Computed properties of MgScZr2 (P4mm)

The starting structure is a calculated one from the Alexandria database (agm003182918).

Our DFT code relaxed the cell in r2SCAN, with our DFT code's soft PAW datasets, plane waves to 500 eV, Gaussian smearing of 0.1 eV. A copy was also relaxed with PBEsol (our DFT code).

Computing times, on virtual CPUs of a shared AMD EPYC server
Method | k-points | One run
r2SCAN (our DFT code) | 13×13×5 | 48 s on 1 CPU
PBEsol (our DFT code) | 13×13×5 | 22 s on 1 CPU
LAK (VASP) | 13×13×5 | not given
MS0 (VASP) | 13×13×5 | not given
HSE06 (our DFT code) | 11×11×4 | 61 s on 4 CPUs
RPA@r2SCAN (VASP) | n/a | not given
One run is the wall time to compute the 4-atom cell from scratch, at fixed geometry with those k-points, plus any analysis of its bands, orbitals and charges, which differs between methods. The RPA's time for a cell covers about twenty starts of its program, on the primitive cell and several k-meshes, which count as one run.

The plasma energy is the unscreened one, from the bands' slopes on the Fermi surface, which was sampled on a fine grid of its own, and not on the k-mesh. It is not the plasmon's energy, which is shifted by transitions between bands. Among metals that have been measured, Drude fits to optical data mostly come within 10% of such values for simple and noble metals. They are up to about 40% lower for transition metals and their compounds, and lower still for strongly correlated ones. The mean over directions is a root mean square, and can be far from the value in any one direction: here the values in the basal plane and along c differ by a factor of up to 1.7. The resistivity is only the part that phonons cause in a perfect, ordered crystal, by the Boltzmann equation with harmonic phonons and no thermal expansion. In tests, half of 74 compounds measured 1.1 to 2 times r2SCAN's value, or 1.2 to 2.1 times PBEsol's, in part from their defects. A quarter measured more, carbides often several times as much, and a few about a third less than was computed. With a mean free path under about 3 nm a real metal's resistivity begins to saturate. That is left out, and may be why PBEsol puts titanium's and vanadium's about 25% high. Vanadium's is 60% high in r2SCAN, which makes its coupling too strong. The mean over directions is the inverse of the mean conductivity, and is near a polycrystal's value.

data_MgScZr2
_symmetry_space_group_name_H-M 'P4mm'
_symmetry_Int_Tables_number 99
_cell_length_a 3.217
_cell_length_b 3.217
_cell_length_c 9.022
_cell_angle_alpha 90
_cell_angle_beta 90
_cell_angle_gamma 90
loop_
_atom_site_label
_atom_site_fract_x
_atom_site_fract_y
_atom_site_fract_z
Mg1 0.5 0.5 0.2559
Sc1 0 0 0.0013
Zr1 0 0 0.5081
Zr2 0.5 0.5 0.7555

Property | r2SCAN | PBEsol
Formation energy (eV/atom) | −0.008 | −0.011
Volume per atom (Å³) | 23.34 | 22.40
Resistivity from phonons at 300 K (mean over directions), in μΩ cm | 109 | 86
Drude plasma energy (mean over directions), in eV | 2.85 | 3.10

It has no band gap in r2SCAN, and the states at the Fermi level are mainly Zr d and Sc d. It has none in HSE06 either.

At 0 K, r2SCAN finds no imaginary vibration in a supercell of 128 atoms. The RPA's numerical error is about 5 meV per atom in a crystal with a clear gap and 15 in one without, or at times three times that, so it doesn't resolve smaller differences. In RPA@r2SCAN (VASP), at the r2SCAN geometry, this crystal's formation energy from the elements is −0.003 eV/atom.